Tetragonal LiSbO2 from first principles

This crystal was derived from LiBiO2 (P4/nmm) by replacing Bi by Sb.

Structure relaxed by HSE06+D3 in the program VASP. Relaxed separately: r2SCAN+D3(BJ) (VASP) and the machine-learned potential MACE-MPA-0+D3(BJ).

Computing times, on virtual CPUs of a shared Intel Xeon server
Method | k-points | One run
HSE06+D3 (VASP) | 5×5×2 | 9.2 min on 2 CPUs
r2SCAN+D3(BJ) (VASP) | 7×7×3 | 65 s on 1 CPU
TPSS (VASP) | 7×7×3 | 2.2 min on 1 CPU
MGGAC (VASP) | 7×7×3 | 86 s on 1 CPU
DD-RSH-CAM (VASP) | 4×4×2 | 3.6 min on 2 CPUs
HSE06+BSE (VASP) | 8×8×3 | 9 min on 16 CPUs
MACE-MPA-0+D3(BJ) | n/a | under 1 s on 1 CPU
One run is the wall time to compute the 8-atom cell from scratch, at fixed geometry with those k-points, plus any analysis of its bands, orbitals and charges, which differs between methods. One run of DD-RSH-CAM (VASP) leaves out the run for its permittivity. Semilocal runs correct the energies, forces and stresses of HSE06+D3 (VASP) for a coarse k-mesh, and a single run's time leaves them out. The time of a method with +BSE in its name includes its semilocal bands and screening, but not the run whose gap it borrows.

A machine-learned potential finds that this structure, once disturbed, distorts and gains at least 140 meV per atom. Spin-orbit coupling is left out of the properties listed below, though the crystal holds Sb. Optical values are for the mean permittivity over polarisations, from direct transitions, broadened by 0.1 eV or more, and lack excitons, local fields and phonons. They have a k-mesh of their own (18×18×8), which can leave them a few per cent off. For HSE06+D3 they come from its own bands, often on a coarser mesh. The onset of absorption is not the band gap. In tests on known crystals, it was typically 23% too low in PBEsol and 8% too low in r2SCAN, but 9% too high with the hybrid HSE06. HSE06+D3 (VASP): In tests on layered crystals, this functional mostly had a layer's own lattice within 1%, but put the layers 2 to 3% too far apart. The HSE06+D3 k-mesh is coarse, which can put its gap about 0.05 eV off.

Method | Band gap (eV) | Formation energy (eV/atom) | Volume per atom (Å³) | Onset of strong absorption (10 per μm), in eV
HSE06+D3 | 1.70 | n/a | 12.97 | 1.77
r2SCAN+D3(BJ) | 1.41 | −1.658 | 12.75 | 1.53
MACE-MPA-0+D3(BJ) | n/a | −1.702 | 13.00 | n/a

Rev-vdW-DF2 in the program VASP disagrees on the band gap, giving 0.89 eV. LDA in the program GPAW disagrees on the band gap, giving 0.96 eV.

At 0 K, rev-vdW-DF2 in the program VASP finds it unstable, with imaginary vibration at the zone centre (down to 260i cm⁻¹).

The crystal is tetragonal (P4/nmm). Its primitive cell in JSON:
{"lattice_angstrom": [[3.3024, 0.0, 0.0], [0.0, 3.3024, 0.0], [0.0, 0.0, 9.5127]], "species": ["Li", "Li", "O", "O", "O", "O", "Sb", "Sb"], "fractional": [[0.0, 0.0, 0.0], [0.5, 0.5, 0.0], [0.5, 0.0, 0.0984], [0.0, 0.5, 0.9016], [0.5, 0.0, 0.7118], [0.0, 0.5, 0.2882], [0.5, 0.0, 0.2994], [0.0, 0.5, 0.7006]]}